Crystal record: Sn3Pb3C4Ge2 (Cm)

This crystal was derived from Si3C2Ge (Imm2; itself made from SiC by substitution) by replacing Si by Pb, then replacing 50% of the Pb by Sn in an ordered pattern.

We optimised the atoms and lattice with plane-wave r2SCAN, keeping the symmetry. For comparison we relaxed it with the hybrid HSE06 and PBEsol.

Computing times, on virtual CPUs of a shared AMD EPYC server
Method | k-points | One run
r2SCAN | 6×6×5 | 2.9 min on 1 CPU
PBEsol | 6×6×5 | 1.9 min on 1 CPU
r2SCAN+SOC | 6×6×5 | 3.1 min on 4 CPUs
HSE06 | 6×6×5 | 2.7 min on 8 CPUs
One run is the wall time to compute the 12-atom cell from scratch, at fixed geometry with those k-points, plus any analysis of its bands, orbitals and charges, which differs between methods.

The formation energy's elemental references include diamond-cubic C. HSE06 tends to make a metal's bands too wide and its moments too large, so a GGA is often nearer to measurement. The density of states is a broadened average over interpolated bands, and can be 20% or more from the value at the Fermi level itself.

Monoclinic, Cm (No. 8), with a = 6.777 Å, b = 11.737 Å, c = 6.777 Å, β = 110.4°
C 4b (0.492, 0.3219, 0.487), 4b (0.008, 0.3348, 0.011)
Sn 4b (0.138, 0.3155, 0.362), 2a (0.593, 0, 0.910)
Pb 4b (0.138, 0.1878, 0.861), 2a (0.099, 0, 0.402)
Ge 2a (0.992, 0, 0.988), 2a (0.515, 0, 0.508)

Property | Method and value
Formation energy (eV/atom) | r2SCAN gives 0.864, HSE06 gives 0.960, PBEsol gives 0.913
Volume per atom (Å³) | r2SCAN gives 21.05, HSE06 gives 20.70, PBEsol gives 20.80
Bulk modulus (GPa) | PBEsol gives 79
Density of states within 0.4 eV of E_F (states/eV per atom) | r2SCAN gives 0.12, HSE06 gives 0.07, PBEsol gives 0.17
Shear modulus (GPa) | PBEsol gives 41
Debye temperature from elasticity (K) | PBEsol gives 275

It has no band gap in r2SCAN. It has none in HSE06 either.

At 0 K, r2SCAN finds no imaginary vibration at the zone centre. In r2SCAN it is unstable against its elements.